Computed properties of GeSb2Se4 (R-3m)

This crystal was modelled from GeSb2Te4 (I-4m2) by replacing Te by Se, then relaxing it anew from a structure of space group R-3m.

How was it computed?
We optimised the atoms and lattice with plane-wave rev-vdW-DF2 in VASP, keeping the symmetry.

Computing times, on virtual CPUs of a shared server
Method | k-points | One run
rev-vdW-DF2 (VASP) | 11×11×11 | 2.6 min on 6 CPUs
One run is the wall time to compute the 7-atom cell from scratch, at fixed geometry with those k-points, plus any analysis of its bands, orbitals and charges, which differs between methods.

The density of states is a broadened average over interpolated bands, and can be 20% or more from the value at the Fermi level itself. The orbitals' densities at the program's own Fermi level add up to more than the rev-vdW-DF2 density of states. Two such values in three are over 10% too low, and some by half.

What does the calculation predict?
Property | rev-vdW-DF2
Formation energy (eV/atom) | −0.062
Volume per atom (Å³) | 24.52
Density of states at E_F (states/eV per atom) | 0.29

It has no band gap in rev-vdW-DF2.

What is known of its stability?
In rev-vdW-DF2 another structure, of space group R3m, lies 189 meV/atom lower.

Where are the atoms?
data_GeSb2Se4
_symmetry_space_group_name_H-M 'R-3m'
_symmetry_Int_Tables_number 166
_cell_length_a 3.977
_cell_length_b 3.977
_cell_length_c 37.591
_cell_angle_alpha 90
_cell_angle_beta 90
_cell_angle_gamma 120
loop_
_atom_site_label
_atom_site_fract_x
_atom_site_fract_y
_atom_site_fract_z
Ge1 0 0 0
Sb1 0 0 0.1355
Se1 0 0 0.4249
Se2 0 0 0.2933